Relaxed structures: Zr4Ru5Ga

One point defect at a time was put into Zr4Ru5Ga: Ga vacancy; Zr-on-Ru antisite (site 1 of 3). The perfect cell has 40 atoms. Its lattice was held, and the atoms relaxed.

Zr4Ru5Ga (P4/mmm), relaxed in r2SCAN:
{"group": "P4/mmm", "cell": {"a": 3.236, "c": 15.847}, "sites": [["Ga", "1b", 0, 0, 0.5], ["Ru", "1c", 0.5, 0.5, 0], ["Ru", "2h", 0.5, 0.5, 0.2053], ["Ru", "2h", 0.5, 0.5, 0.41], ["Zr", "2g", 0, 0, 0.1041], ["Zr", "2g", 0, 0, 0.3124]]}

Zr4Ru5Ga (P4/mmm), relaxed in PBEsol:
{"group": "P4/mmm", "cell": {"a": 3.211, "c": 15.721}, "sites": [["Ga", "1b", 0, 0, 0.5], ["Ru", "1c", 0.5, 0.5, 0], ["Ru", "2h", 0.5, 0.5, 0.2056], ["Ru", "2h", 0.5, 0.5, 0.4097], ["Zr", "2g", 0, 0, 0.1039], ["Zr", "2g", 0, 0, 0.312]]}

A neutral Ga vacancy in Zr4Ru5Ga (P4/mmm), 40-atom cell, relaxed in r2SCAN:
{"group": "I4/mmm", "cell": {"a": 6.472, "c": 31.693}, "sites": [["Ga", "2b", 0, 0, 0.5], ["Ga", "4c", 0, 0.5, 0], ["Ru", "8f", 0.25, 0.25, 0.25], ["Ru", "16m", 0.2467, 0.2467, 0.456], ["Ru", "16m", 0.2492, 0.2492, 0.1469], ["Zr", "4e", 0, 0, 0.0904], ["Zr", "4e", 0, 0, 0.1968], ["Zr", "4e", 0, 0, 0.3023], ["Zr", "4e", 0, 0, 0.4073], ["Zr", "8g", 0, 0.5, 0.0928], ["Zr", "8g", 0, 0.5, 0.1976]]}

A neutral Ga vacancy in Zr4Ru5Ga (P4/mmm), 40-atom cell, relaxed in PBEsol:
{"group": "I4/mmm", "cell": {"a": 6.421, "c": 31.442}, "sites": [["Ga", "2b", 0, 0, 0.5], ["Ga", "4c", 0, 0.5, 0], ["Ru", "8f", 0.25, 0.25, 0.25], ["Ru", "16m", 0.2479, 0.2479, 0.4559], ["Ru", "16m", 0.2493, 0.2493, 0.1468], ["Zr", "4e", 0, 0, 0.0906], ["Zr", "4e", 0, 0, 0.1969], ["Zr", "4e", 0, 0, 0.3023], ["Zr", "4e", 0, 0, 0.4073], ["Zr", "8g", 0, 0.5, 0.093], ["Zr", "8g", 0, 0.5, 0.1976]]}

A neutral Zr-on-Ru antisite (site 1 of 3) in Zr4Ru5Ga (P4/mmm), 40-atom cell, relaxed in r2SCAN:
{"group": "I4/mmm", "cell": {"a": 6.472, "c": 31.693}, "sites": [["Ga", "8f", 0.25, 0.25, 0.25], ["Ru", "2a", 0, 0, 0], ["Ru", "4c", 0, 0.5, 0], ["Ru", "4e", 0, 0, 0.104], ["Ru", "4e", 0, 0, 0.2051], ["Ru", "4e", 0, 0, 0.2941], ["Ru", "4e", 0, 0, 0.3962], ["Ru", "8g", 0, 0.5, 0.1043], ["Ru", "8g", 0, 0.5, 0.2055], ["Zr", "2b", 0, 0, 0.5], ["Zr", "16m", 0.2458, 0.2458, 0.0536], ["Zr", "16m", 0.2493, 0.2493, 0.3431]]}

A neutral Zr-on-Ru antisite (site 1 of 3) in Zr4Ru5Ga (P4/mmm), 40-atom cell, relaxed in PBEsol:
{"group": "I4/mmm", "cell": {"a": 6.421, "c": 31.442}, "sites": [["Ga", "8f", 0.25, 0.25, 0.25], ["Ru", "2a", 0, 0, 0], ["Ru", "4c", 0, 0.5, 0], ["Ru", "4e", 0, 0, 0.1039], ["Ru", "4e", 0, 0, 0.2048], ["Ru", "4e", 0, 0, 0.2942], ["Ru", "4e", 0, 0, 0.3961], ["Ru", "8g", 0, 0.5, 0.1042], ["Ru", "8g", 0, 0.5, 0.2053], ["Zr", "2b", 0, 0, 0.5], ["Zr", "16m", 0.2461, 0.2461, 0.0533], ["Zr", "16m", 0.2494, 0.2494, 0.3434]]}
